Relaxed structures: SnGeTiSiO8

In SnGeTiSiO8, one O atom in 24 (next to 1 Ge, 1 Si and 1 Ti) was replaced by N, P or Cl. All runs used one cell of 36 atoms, in which the atoms and the lattice relaxed.

N substituting for O (next to 1 Ge, 1 Si and 1 Ti) in SnGeTiSiO8 (Imm2), 1 in 24, spin-polarized, relaxed in PBEsol:
36
Lattice="0 -6.3668 0 6.4409 0 0.006 -3.2122 -3.1834 8.7659" pbc="T T T"
O 4.376 -6.367 0.044
Sn 6.422 -6.367 0.013
Ti 3.224 -3.183 0.008
O 2.039 -6.367 0.064
Si 3.21 -6.367 1.436
O 3.229 -4.534 1.392
O 3.229 -1.833 1.392
O -0.011 -5.044 1.541
Ge -0.007 -3.183 1.455
O -0.011 -1.322 1.541
O 2.029 -6.367 2.815
N 4.449 -6.367 2.847
Ti 0.082 -6.367 2.949
Sn 3.211 -3.183 2.929
O 1.165 -3.183 2.994
O 5.265 -3.183 3.007
O 0.009 -7.723 4.315
O 0.009 -5.011 4.315
Ge 3.262 -6.367 4.393
Si -0.002 -3.183 4.386
O 3.213 -4.495 4.471
O 3.213 -1.872 4.471
Sn 0.01 -6.367 5.847
O -1.19 -3.183 5.764
O 1.187 -3.183 5.764
O -2.038 -6.367 5.944
O 2.063 -6.367 5.919
Ti 3.222 -3.183 5.872
O 3.223 -8.199 7.239
O 3.223 -4.535 7.239
Si 3.23 -6.367 7.318
Ge -0.001 -3.183 7.288
O 0.003 -7.683 7.389
O 0.003 -5.05 7.389
O -2.026 -6.367 8.695
O 2.036 -6.367 8.688

P substituting for O (next to 1 Ge, 1 Si and 1 Ti) in SnGeTiSiO8 (Imm2), 1 in 24, spin-polarized, relaxed in PBEsol:
36
Lattice="0 -6.335 0 6.5697 0 0.0393 -3.2315 -3.1675 8.9736" pbc="T T T"
Sn 6.502 -6.335 0.066
Si 3.186 -6.335 1.234
O 3.246 -4.464 1.383
O 3.246 -1.871 1.383
Ge 0.013 -3.168 1.514
O -0.032 -5.021 1.569
O -0.032 -1.314 1.569
O 2.063 -6.335 2.528
P 4.623 -6.335 2.952
Sn 3.283 -3.168 3.021
Ti 0.398 -6.335 3.083
O 1.196 -3.168 3.074
O 5.386 -3.168 3.149
O 0.144 -7.676 4.465
O 0.144 -4.994 4.465
Si 0.034 -3.168 4.503
O 3.206 -4.435 4.645
O 3.206 -1.9 4.645
Ge 3.429 -6.335 4.847
O -1.182 -3.168 5.858
O 1.224 -3.168 5.922
Sn 0.069 -6.335 6.017
Ti 3.263 -3.168 6.069
O -2.013 -6.335 6.241
O 2.159 -6.335 6.194
Ge 0.002 -3.168 7.379
O 3.3 -8.161 7.479
O 0.038 -7.642 7.548
O 0.038 -5.028 7.548
O 3.3 -4.509 7.479
Si 3.335 -6.335 7.654
O -2.053 -6.335 8.936
O -1.193 -3.168 8.902
O 1.182 -3.168 8.937
Ti 0.087 -6.335 8.98
O 2.111 -6.335 8.958
